Relaxed structures: PtSi

Films of PtSi with (010) faces were cut to different thicknesses. Each has the bulk's composition, and bare surfaces. The in-plane lattice was held at the bulk's, and all atoms relaxed.

The (010) surface of PtSi (Pnma), 3.6 Å film, relaxed in PBE (VASP):
8
Lattice="5.9926 0 0 0 5.6556 0 0 0 14.8161" pbc="T T F"
Si 0 1.414 6.097
Si 2.996 4.242 6.097
Pt 1.498 0 7.408
Pt 4.494 0 7.408
Pt 1.498 2.828 7.408
Pt 4.495 2.828 7.408
Si 2.997 1.414 8.719
Si 0 4.242 8.719

The (010) surface of PtSi (Pnma), 5.4 Å film, relaxed in PBE (VASP):
12
Lattice="5.9926 0 0 0 5.6556 0 0 0 16.6323" pbc="T T F"
Si 5.619 1.814 6.569
Si 3.37 4.642 6.569
Pt 1.806 2.8 6.688
Pt 1.19 5.628 6.688
Pt 4.762 0.009 8.316
Si 2.518 1.097 8.316
Pt 4.227 2.836 8.316
Si 0.479 3.925 8.316
Pt 1.806 2.8 9.944
Pt 1.19 5.628 9.944
Si 5.619 1.814 10.063
Si 3.37 4.642 10.063
